Computed properties of Mo2Co2IrSi4 (Cm)

Mo2Co2IrSi4 was built from Mo2Co3Si4 (Imm2; itself made from CoSi2 by substitution) by replacing 33.3% of the Co by Ir in an ordered pattern.

How was it computed?
VASP relaxed the cell in r2SCAN, with PBE PAW potentials (Si, Co, Mo_sv, Ir), a 450 eV cutoff, Gaussian smearing of 0.1 eV. A copy was also relaxed with PBEsol (VASP).

Computing times, on virtual CPUs of a shared Intel Xeon server
Method | k-points | One run
r2SCAN (VASP) | 8×8×8 | not given
r2SCAN (GPAW) | 8×8×8 | 13 min on 8 CPUs
PBEsol (VASP) | 8×8×8 | not given
One run is the wall time to compute the 9-atom cell from scratch, at fixed geometry with those k-points, plus any analysis of its bands, orbitals and charges, which differs between methods.

The properties listed below are for a state with no moment on Co. The density of states is a broadened average over interpolated bands, and can be 20% or more from the value at the Fermi level itself.

What does the calculation predict?
Formation energy (eV/atom): r2SCAN gives −0.320, PBEsol gives −0.394
Volume per atom (Å³): r2SCAN gives 14.44, PBEsol gives 14.32
Density of states within 0.4 eV of E_F (states/eV per atom): r2SCAN gives 0.58, PBEsol gives 0.60

It has no band gap in r2SCAN, and the states at the Fermi level are mainly Mo d and Co d. The machine-learned potential SevenNet-0 has no result, as it relaxes the crystal to another structure.

What is known of its stability?
Its r2SCAN energy of mixing from Mo2Co3Si4 and Mo2Ir3Si4 in the Imm2 structure is +24 meV/atom.

Where are the atoms?
The crystal is monoclinic (Cm). Its primitive cell in fractional coordinates:
a, b, c = 3.941, 5.627, 6.841 Å; α, β, γ = 64.67°, 106.74°, 90°
Si 0.6659 0.0988 0.3319
Si 0.3426 0.4017 0.6853
Si 0.9936 0.2661 0.9872
Si 0.9968 0.7342 0.9936
Ir 0.1643 0.8367 0.3286
Co 0.837 0.1651 0.6739
Co 0.4973 0.5018 0.9947
Mo 0.6657 0.5683 0.3313
Mo 0.3368 0.9272 0.6735